Relaxed structures: Mg2HgZn2O5

Hydrostatic pressure was applied to Mg2HgZn2O5. The atoms and the lattice relaxed at each pressure.

Mg2HgZn2O5 (R3m), relaxed in optPBE-vdW (VASP):
{"group": "R3m", "cell": {"a": 3.316, "c": 42.049}, "sites": [["Hg", "3a", 0, 0, 0.5958], ["Mg", "3a", 0, 0, 0.1948], ["Mg", "3a", 0, 0, 0.7986], ["O", "3a", 0, 0, 0.1474], ["O", "3a", 0, 0, 0.3545], ["O", "3a", 0, 0, 0.5415], ["O", "3a", 0, 0, 0.7515], ["O", "3a", 0, 0, 0.9587], ["Zn", "3a", 0, 0, 0.0054], ["Zn", "3a", 0, 0, 0.4019]]}

Mg2HgZn2O5 (R3m), relaxed in r2SCAN+D3(BJ) (our DFT code):
{"group": "R3m", "cell": {"a": 3.252, "c": 41.305}, "sites": [["Hg", "3a", 0, 0, 0.404], ["Mg", "3a", 0, 0, 0.2017], ["Mg", "3a", 0, 0, 0.805], ["O", "3a", 0, 0, 0.0411], ["O", "3a", 0, 0, 0.249], ["O", "3a", 0, 0, 0.4578], ["O", "3a", 0, 0, 0.6457], ["O", "3a", 0, 0, 0.8525], ["Zn", "3a", 0, 0, 0.5985], ["Zn", "3a", 0, 0, 0.9946]]}

Mg2HgZn2O5 (R3m), relaxed in PBEsol+D3(BJ) (SIESTA):
{"group": "R3m", "cell": {"a": 3.251, "c": 41.237}, "sites": [["Hg", "3a", 0, 0, 0.5963], ["Mg", "3a", 0, 0, 0.1954], ["Mg", "3a", 0, 0, 0.7982], ["O", "3a", 0, 0, 0.1475], ["O", "3a", 0, 0, 0.354], ["O", "3a", 0, 0, 0.5426], ["O", "3a", 0, 0, 0.7505], ["O", "3a", 0, 0, 0.9587], ["Zn", "3a", 0, 0, 0.0054], ["Zn", "3a", 0, 0, 0.4012]]}

Mg2HgZn2O5 (R3m), at 3 GPa, relaxed in r2SCAN (our DFT code):
{"group": "R3m", "cell": {"a": 3.238, "c": 41.186}, "sites": [["Hg", "3a", 0, 0, 0.4041], ["Mg", "3a", 0, 0, 0.2017], ["Mg", "3a", 0, 0, 0.8051], ["O", "3a", 0, 0, 0.0411], ["O", "3a", 0, 0, 0.249], ["O", "3a", 0, 0, 0.4579], ["O", "3a", 0, 0, 0.6456], ["O", "3a", 0, 0, 0.8525], ["Zn", "3a", 0, 0, 0.5984], ["Zn", "3a", 0, 0, 0.9946]]}

Mg2HgZn2O5 (R3m), at 3 GPa, relaxed in PBEsol (our DFT code):
{"group": "R3m", "cell": {"a": 3.238, "c": 41.084}, "sites": [["Hg", "3a", 0, 0, 0.5959], ["Mg", "3a", 0, 0, 0.1953], ["Mg", "3a", 0, 0, 0.7983], ["O", "3a", 0, 0, 0.1476], ["O", "3a", 0, 0, 0.3542], ["O", "3a", 0, 0, 0.5423], ["O", "3a", 0, 0, 0.7508], ["O", "3a", 0, 0, 0.9588], ["Zn", "3a", 0, 0, 0.0053], ["Zn", "3a", 0, 0, 0.4015]]}

Mg2HgZn2O5 (R3m), at 3 GPa, relaxed in optPBE-vdW (VASP):
{"group": "R3m", "cell": {"a": 3.285, "c": 41.772}, "sites": [["Hg", "3a", 0, 0, 0.5956], ["Mg", "3a", 0, 0, 0.1947], ["Mg", "3a", 0, 0, 0.7986], ["O", "3a", 0, 0, 0.1474], ["O", "3a", 0, 0, 0.3546], ["O", "3a", 0, 0, 0.5414], ["O", "3a", 0, 0, 0.7516], ["O", "3a", 0, 0, 0.9588], ["Zn", "3a", 0, 0, 0.0054], ["Zn", "3a", 0, 0, 0.402]]}

Mg2HgZn2O5 (R3m), at 3 GPa, relaxed in r2SCAN+D3(BJ) (our DFT code):
{"group": "R3m", "cell": {"a": 3.224, "c": 41.079}, "sites": [["Hg", "3a", 0, 0, 0.5958], ["Mg", "3a", 0, 0, 0.1949], ["Mg", "3a", 0, 0, 0.7983], ["O", "3a", 0, 0, 0.1475], ["O", "3a", 0, 0, 0.3544], ["O", "3a", 0, 0, 0.5421], ["O", "3a", 0, 0, 0.7511], ["O", "3a", 0, 0, 0.9589], ["Zn", "3a", 0, 0, 0.0054], ["Zn", "3a", 0, 0, 0.4016]]}

Mg2HgZn2O5 (R3m), at 3 GPa, relaxed in HSE06 (our DFT code):
{"group": "R3m", "cell": {"a": 3.249, "c": 41.097}, "sites": [["Hg", "3a", 0, 0, 0.4039], ["Mg", "3a", 0, 0, 0.2015], ["Mg", "3a", 0, 0, 0.8048], ["O", "3a", 0, 0, 0.042], ["O", "3a", 0, 0, 0.2488], ["O", "3a", 0, 0, 0.4574], ["O", "3a", 0, 0, 0.6459], ["O", "3a", 0, 0, 0.8523], ["Zn", "3a", 0, 0, 0.5984], ["Zn", "3a", 0, 0, 0.9949]]}

Mg2HgZn2O5 (R3m), at 6 GPa, relaxed in r2SCAN (our DFT code):
{"group": "R3m", "cell": {"a": 3.212, "c": 40.976}, "sites": [["Hg", "3a", 0, 0, 0.5957], ["Mg", "3a", 0, 0, 0.1948], ["Mg", "3a", 0, 0, 0.7983], ["O", "3a", 0, 0, 0.1475], ["O", "3a", 0, 0, 0.3545], ["O", "3a", 0, 0, 0.542], ["O", "3a", 0, 0, 0.7512], ["O", "3a", 0, 0, 0.959], ["Zn", "3a", 0, 0, 0.0054], ["Zn", "3a", 0, 0, 0.4016]]}

Mg2HgZn2O5 (R3m), at 6 GPa, relaxed in PBEsol (our DFT code):
{"group": "R3m", "cell": {"a": 3.212, "c": 40.867}, "sites": [["Hg", "3a", 0, 0, 0.5957], ["Mg", "3a", 0, 0, 0.1952], ["Mg", "3a", 0, 0, 0.7984], ["O", "3a", 0, 0, 0.1475], ["O", "3a", 0, 0, 0.3543], ["O", "3a", 0, 0, 0.5422], ["O", "3a", 0, 0, 0.7509], ["O", "3a", 0, 0, 0.9589], ["Zn", "3a", 0, 0, 0.0054], ["Zn", "3a", 0, 0, 0.4016]]}

Mg2HgZn2O5 (R3m), at 6 GPa, relaxed in optPBE-vdW (VASP):
{"group": "R3m", "cell": {"a": 3.256, "c": 41.528}, "sites": [["Hg", "3a", 0, 0, 0.4047], ["Mg", "3a", 0, 0, 0.2014], ["Mg", "3a", 0, 0, 0.8054], ["O", "3a", 0, 0, 0.0411], ["O", "3a", 0, 0, 0.2483], ["O", "3a", 0, 0, 0.4587], ["O", "3a", 0, 0, 0.6453], ["O", "3a", 0, 0, 0.8526], ["Zn", "3a", 0, 0, 0.598], ["Zn", "3a", 0, 0, 0.9946]]}

Mg2HgZn2O5 (R3m), at 6 GPa, relaxed in r2SCAN+D3(BJ) (our DFT code):
{"group": "R3m", "cell": {"a": 3.2, "c": 40.877}, "sites": [["Hg", "3a", 0, 0, 0.4044], ["Mg", "3a", 0, 0, 0.2017], ["Mg", "3a", 0, 0, 0.8052], ["O", "3a", 0, 0, 0.041], ["O", "3a", 0, 0, 0.2488], ["O", "3a", 0, 0, 0.458], ["O", "3a", 0, 0, 0.6455], ["O", "3a", 0, 0, 0.8525], ["Zn", "3a", 0, 0, 0.5983], ["Zn", "3a", 0, 0, 0.9946]]}

Mg2HgZn2O5 (R3m), at 6 GPa, relaxed in HSE06 (our DFT code):
{"group": "R3m", "cell": {"a": 3.224, "c": 40.883}, "sites": [["Hg", "3a", 0, 0, 0.5959], ["Mg", "3a", 0, 0, 0.1951], ["Mg", "3a", 0, 0, 0.7985], ["O", "3a", 0, 0, 0.1477], ["O", "3a", 0, 0, 0.3542], ["O", "3a", 0, 0, 0.5425], ["O", "3a", 0, 0, 0.7513], ["O", "3a", 0, 0, 0.9581], ["Zn", "3a", 0, 0, 0.0051], ["Zn", "3a", 0, 0, 0.4016]]}

Mg2HgZn2O5 (R3m), at 12 GPa, relaxed in r2SCAN (our DFT code):
{"group": "R3m", "cell": {"a": 3.167, "c": 40.621}, "sites": [["Hg", "3a", 0, 0, 0.4047], ["Mg", "3a", 0, 0, 0.2016], ["Mg", "3a", 0, 0, 0.8053], ["O", "3a", 0, 0, 0.0409], ["O", "3a", 0, 0, 0.2486], ["O", "3a", 0, 0, 0.4582], ["O", "3a", 0, 0, 0.6453], ["O", "3a", 0, 0, 0.8525], ["Zn", "3a", 0, 0, 0.5983], ["Zn", "3a", 0, 0, 0.9946]]}

Mg2HgZn2O5 (R3m), at 12 GPa, relaxed in PBEsol (our DFT code):
{"group": "R3m", "cell": {"a": 3.166, "c": 40.505}, "sites": [["Hg", "3a", 0, 0, 0.4047], ["Mg", "3a", 0, 0, 0.2016], ["Mg", "3a", 0, 0, 0.805], ["O", "3a", 0, 0, 0.041], ["O", "3a", 0, 0, 0.2489], ["O", "3a", 0, 0, 0.458], ["O", "3a", 0, 0, 0.6455], ["O", "3a", 0, 0, 0.8524], ["Zn", "3a", 0, 0, 0.5983], ["Zn", "3a", 0, 0, 0.9946]]}

Mg2HgZn2O5 (R3m), at 12 GPa, relaxed in optPBE-vdW (VASP):
{"group": "R3m", "cell": {"a": 3.206, "c": 41.12}, "sites": [["Hg", "3a", 0, 0, 0.5949], ["Mg", "3a", 0, 0, 0.1945], ["Mg", "3a", 0, 0, 0.7986], ["O", "3a", 0, 0, 0.1474], ["O", "3a", 0, 0, 0.3549], ["O", "3a", 0, 0, 0.5411], ["O", "3a", 0, 0, 0.7519], ["O", "3a", 0, 0, 0.9591], ["Zn", "3a", 0, 0, 0.0055], ["Zn", "3a", 0, 0, 0.4021]]}

Mg2HgZn2O5 (R3m), at 12 GPa, relaxed in r2SCAN+D3(BJ) (our DFT code):
{"group": "R3m", "cell": {"a": 3.155, "c": 40.536}, "sites": [["Hg", "3a", 0, 0, 0.5952], ["Mg", "3a", 0, 0, 0.1946], ["Mg", "3a", 0, 0, 0.7984], ["O", "3a", 0, 0, 0.1475], ["O", "3a", 0, 0, 0.3547], ["O", "3a", 0, 0, 0.5418], ["O", "3a", 0, 0, 0.7514], ["O", "3a", 0, 0, 0.9592], ["Zn", "3a", 0, 0, 0.0055], ["Zn", "3a", 0, 0, 0.4018]]}

Mg2HgZn2O5 (R3m), at 12 GPa, relaxed in HSE06 (our DFT code):
{"group": "R3m", "cell": {"a": 3.177, "c": 40.521}, "sites": [["Hg", "3a", 0, 0, 0.4045], ["Mg", "3a", 0, 0, 0.2015], ["Mg", "3a", 0, 0, 0.8051], ["O", "3a", 0, 0, 0.0417], ["O", "3a", 0, 0, 0.2485], ["O", "3a", 0, 0, 0.4577], ["O", "3a", 0, 0, 0.6456], ["O", "3a", 0, 0, 0.8523], ["Zn", "3a", 0, 0, 0.5983], ["Zn", "3a", 0, 0, 0.9948]]}

Mg2HgZn2O5 (R3m), at 12 GPa, relaxed in PBEsol+D3(BJ) (SIESTA):
{"group": "R3m", "cell": {"a": 3.154, "c": 40.466}, "sites": [["Hg", "3a", 0, 0, 0.5954], ["Mg", "3a", 0, 0, 0.195], ["Mg", "3a", 0, 0, 0.7983], ["O", "3a", 0, 0, 0.1476], ["O", "3a", 0, 0, 0.3545], ["O", "3a", 0, 0, 0.5422], ["O", "3a", 0, 0, 0.7511], ["O", "3a", 0, 0, 0.959], ["Zn", "3a", 0, 0, 0.0054], ["Zn", "3a", 0, 0, 0.4015]]}
